Relaxed structures: LiCu2F5

A uniaxial stress strained LiCu2F5 along [001]. Positive strain is tensile. Indices refer to the conventional cell of the ordered crystal (Cmcm). The atoms and the rest of the lattice relaxed, so that the only stress is the imposed one.

LiCu2F5 (Cmcm), -1.2% uniaxial strain along [001], spin-polarized, relaxed in PBEsol:
{"group": "Cmcm", "cell": {"a": 3.847, "b": 10.305, "c": 9.606}, "sites": [["Cu", "8f", 0, 0.135, 0.5699], ["F", "4c", 0, 0.2205, 0.75], ["F", "8f", 0, 0.0658, 0.1121], ["F", "8f", 0, 0.3259, 0.0697], ["Li", "4c", 0, 0.1946, 0.25]]}

LiCu2F5 (Cmcm), +1.2% uniaxial strain along [001], spin-polarized, relaxed in PBEsol:
{"group": "Cmcm", "cell": {"a": 3.819, "b": 10.265, "c": 9.839}, "sites": [["Cu", "8f", 0, 0.1342, 0.5704], ["F", "4c", 0, 0.2165, 0.75], ["F", "8f", 0, 0.0675, 0.1101], ["F", "8f", 0, 0.3266, 0.0695], ["Li", "4c", 0, 0.1929, 0.25]]}

LiCu2F5 (Cmcm), +2.4% uniaxial strain along [001], spin-polarized, relaxed in PBEsol:
{"group": "Cmcm", "cell": {"a": 3.805, "b": 10.243, "c": 9.956}, "sites": [["Cu", "8f", 0, 0.1338, 0.5707], ["F", "4c", 0, 0.2147, 0.75], ["F", "8f", 0, 0.0683, 0.109], ["F", "8f", 0, 0.3269, 0.0695], ["Li", "4c", 0, 0.192, 0.25]]}

LiCu2F5 (Cmcm), +2.4% uniaxial strain along [001], other dimensions held, spin-polarized, relaxed in PBEsol:
{"group": "Cmcm", "cell": {"a": 3.832, "b": 10.289, "c": 9.956}, "sites": [["Cu", "8f", 0, 0.1341, 0.5705], ["F", "4c", 0, 0.2138, 0.75], ["F", "8f", 0, 0.0682, 0.1087], ["F", "8f", 0, 0.3267, 0.0694], ["Li", "4c", 0, 0.1921, 0.25]]}
